Monoclinic RuTaO4 from first principles

This crystal was built from TiTaO4 (P2/c) by replacing Ti by Ru.

Method
Our DFT code relaxed the cell in r2SCAN, with our DFT code's soft PAW datasets, plane waves to 500 eV, Gaussian smearing of 0.1 eV. That geometry also served for PBEsol+SOC (VASP). A copy was also relaxed with PBEsol (our DFT code).

Computing times, on virtual CPUs of a shared AMD EPYC server
Method | k-points | One run
r2SCAN (our DFT code) | 7×6×7 | 2.4 min on 1 CPU
r2SCAN (VASP) | 7×6×7 | not given
PBEsol (our DFT code) | 7×6×7 | 76 s on 1 CPU
PBEsol+SOC (VASP) | 7×6×7 | not given
MN15-L (VASP) | 7×6×7 | not given
HISS (our DFT code) | 4×3×4 | 1.7 min on 2 CPUs
HSE06 (our DFT code) | 7×6×7 | 2 min on 12 CPUs
One run is the wall time to compute the 12-atom cell from scratch, at fixed geometry with those k-points, plus any analysis of its bands, orbitals and charges, which differs between methods.

r2SCAN often misses the gap of magnetic compounds like this one. The density of states is a broadened average over interpolated bands, and can be 20% or more from the value at the Fermi level itself. Bulk RuTaO4 was computed with parallel spins. At its relaxed geometry under PBEsol, one antiparallel start ends within 15 meV per magnetic atom, so the true order is left open.

Structure
data_RuTaO4
_symmetry_space_group_name_H-M 'P2/c'
_symmetry_Int_Tables_number 13
_cell_length_a 4.634
_cell_length_b 5.727
_cell_length_c 5.04
_cell_angle_alpha 90
_cell_angle_beta 91.23
_cell_angle_gamma 90
loop_
_atom_site_label
_atom_site_fract_x
_atom_site_fract_y
_atom_site_fract_z
O1 0.2408 0.1217 0.4172
O2 0.2743 0.6118 0.4183
Ru1 0 0.1377 0.75
Ta1 0.5 0.336 0.25

Stability
At 0 K, PBEsol finds it unstable, with imaginary vibration at the zone centre (down to 110i cm⁻¹).

Properties
Property | r2SCAN | PBEsol | PBEsol+SOC
Formation energy (eV/atom) | −2.153 | −1.960 | n/a
Spin moment per atom (μB) | 0.17 | 0.16 | 0.16
Volume per atom (Å³) | 11.14 | 10.96 | n/a
Density of states within 0.4 eV of E_F (states/eV per atom) | 0.26 | 0.46 | 0.47

It has no band gap in r2SCAN, and the states at the Fermi level are mainly Ru d. PBEsol+DMFT in the program w2dynamics has no result, as its self-consistent loop didn't settle.